Relaxed structures: CsSnGaF6

One point defect at a time was put into CsSnGaF6: F vacancy (site 4 of 6); Ga interstitial. The perfect cell has 27 atoms. Its lattice was held, and the atoms relaxed.

A neutral F vacancy (site 4 of 6) in CsSnGaF6 (P1), 27-atom cell, spin-polarized, relaxed in PBEsol:
26
Lattice="-2.6647 -4.9906 5.8144 5.667 0.0346 5.8076 -2.9849 5.0326 5.8133" pbc="T T T"
F -1.146 1.233 2.564
F -1.264 -2.395 4.411
F -1.58 2.62 4.575
Cs -0.244 0.078 5.973
F -1.18 -3.398 7.774
F 1.883 0.885 7.815
F -3.874 1.271 7.906
F 1.654 -3.655 8.068
F -2.51 3.623 8.347
F -1.104 1.506 8.431
F 0.396 -1.436 8.589
Sn 2.672 -1.615 8.732
Sn -2.848 -1.776 8.754
Sn -0.304 3.617 8.833
Ga 2.803 1.79 9.119
Ga 0.103 -3.285 9.159
Ga -2.807 1.909 9.244
F 1.306 2.535 10.057
F 2.747 0.205 10.2
F -2.772 0.328 10.25
F -1.4 -2.611 10.264
F 1.592 -2.591 10.402
F -1.471 2.879 10.491
Cs -5.579 0.084 11.578
Cs 0.005 0.097 11.582
F 0.375 -1.587 13.997

A neutral Ga interstitial in CsSnGaF6 (P1), 27-atom cell, spin-polarized, relaxed in PBEsol:
28
Lattice="-2.6647 -4.9906 5.8144 5.667 0.0346 5.8076 -2.9849 5.0326 5.8133" pbc="T T T"
F -1.104 2.327 4.372
F -1.345 -2.471 4.471
F 2.325 0.602 4.705
Cs -2.459 -4.886 5.906
Cs -0.324 -0.002 5.906
F 4.156 1.677 7.764
F -3.823 1.35 8.002
F 1.426 1.655 8.007
F -1.349 -3.412 8.127
Sn -0.093 3.324 8.14
F 0.621 -1.522 8.208
Sn 2.852 -1.906 8.531
F -1.135 1.382 8.537
Sn -2.787 -1.547 8.654
F -2.392 3.598 8.672
Ga 2.908 1.894 9.155
Ga 0.082 -3.052 9.285
Ga -2.767 1.879 9.435
F 3.027 0.031 9.6
F -1.17 -1.895 10.155
F -2.926 0.152 10.213
F 1.592 -2.423 10.335
F 1.931 2.103 10.717
F -1.759 2.388 10.985
Ga 0.019 3.553 10.951
Cs 0.205 -0.036 11.836
F -1.621 0.986 14.147
F 0.268 -1.241 14.595
